Relaxed structures: W5MoAl2

In W5MoAl2, a fraction x of the Al atoms was replaced by Ni. Every composition used one cell of 8 atoms with 2 of these sites, and the atoms and the lattice relaxed.

W5MoAl2 (P-4m2), relaxed in PBEsol (our DFT code):
{"group": "P-4m2", "cell": {"a": 4.959, "c": 4.927}, "sites": [["Al", "2g", 0, 0.5, 0.2519], ["Mo", "1d", 0, 0, 0.5], ["W", "1a", 0, 0, 0], ["W", "4k", 0.2501, 0.5, 0.7514]]}

W5MoAl2 (P-4m2), relaxed in OFR2 (VASP):
{"group": "P-4m2", "cell": {"a": 4.965, "c": 4.932}, "sites": [["Al", "2g", 0, 0.5, 0.2518], ["Mo", "1d", 0, 0, 0.5], ["W", "1a", 0, 0, 0], ["W", "4k", 0.2501, 0.5, 0.7513]]}

W5MoAl2 (P-4m2), relaxed in HSE06 (our DFT code):
{"group": "P-4m2", "cell": {"a": 4.966, "c": 4.931}, "sites": [["Al", "2g", 0, 0.5, 0.2518], ["Mo", "1d", 0, 0, 0.5], ["W", "1a", 0, 0, 0], ["W", "4k", 0.2502, 0.5, 0.7514]]}

W5MoAl2 (P-4m2), relaxed in HSE03+SOC (our DFT code):
{"group": "P-4m2", "cell": {"a": 4.973, "c": 4.935}, "sites": [["Al", "2g", 0, 0.5, 0.2519], ["Mo", "1d", 0, 0, 0.5], ["W", "1a", 0, 0, 0], ["W", "4k", 0.2502, 0.5, 0.7514]]}

W5MoAlNi (Pmm2), relaxed in PBEsol (our DFT code):
{"group": "Pmm2", "cell": {"a": 4.912, "b": 4.923, "c": 4.887}, "sites": [["Al", "1c", 0.5, 0, 0.7489], ["Mo", "1a", 0, 0, 0.5026], ["Ni", "1b", 0, 0.5, 0.2498], ["W", "1a", 0, 0, 0.0012], ["W", "2f", 0.2506, 0.5, 0.7498], ["W", "2h", 0.5, 0.2496, 0.249]]}

W5MoAlNi (Pmm2), relaxed in OFR2 (VASP):
{"group": "Pmm2", "cell": {"a": 4.919, "b": 4.93, "c": 4.893}, "sites": [["Al", "1c", 0.5, 0, 0.7491], ["Mo", "1a", 0, 0, 0.5024], ["Ni", "1b", 0, 0.5, 0.2498], ["W", "1a", 0, 0, 0.001], ["W", "2f", 0.2505, 0.5, 0.7499], ["W", "2h", 0.5, 0.2496, 0.249]]}

W5MoAlNi (Pmm2), relaxed in HSE06 (our DFT code):
{"group": "Pmm2", "cell": {"a": 4.919, "b": 4.932, "c": 4.892}, "sites": [["Al", "1c", 0.5, 0, 0.749], ["Mo", "1a", 0, 0, 0.5033], ["Ni", "1b", 0, 0.5, 0.2495], ["W", "1a", 0, 0, 0.0013], ["W", "2f", 0.2506, 0.5, 0.7496], ["W", "2h", 0.5, 0.2494, 0.2489]]}

W5MoAlNi (Pmm2), relaxed in HSE03+SOC (our DFT code):
{"group": "Pmm2", "cell": {"a": 4.927, "b": 4.938, "c": 4.895}, "sites": [["Al", "1c", 0.5, 0, 0.7489], ["Mo", "1a", 0, 0, 0.5029], ["Ni", "1b", 0, 0.5, 0.2496], ["W", "1a", 0, 0, 0.0013], ["W", "2f", 0.2504, 0.5, 0.7497], ["W", "2h", 0.5, 0.2498, 0.249]]}

W5MoNi2 (P-4m2), relaxed in PBEsol (our DFT code):
{"group": "P-4m2", "cell": {"a": 4.876, "c": 4.837}, "sites": [["Mo", "1d", 0, 0, 0.5], ["Ni", "2g", 0, 0.5, 0.2498], ["W", "1a", 0, 0, 0], ["W", "4k", 0.2502, 0.5, 0.7501]]}

W5MoNi2 (P-4m2), relaxed in HSE06 (our DFT code):
{"group": "P-4m2", "cell": {"a": 4.884, "c": 4.845}, "sites": [["Mo", "1d", 0, 0, 0.5], ["Ni", "2g", 0, 0.5, 0.2497], ["W", "1a", 0, 0, 0], ["W", "4k", 0.25, 0.5, 0.7502]]}
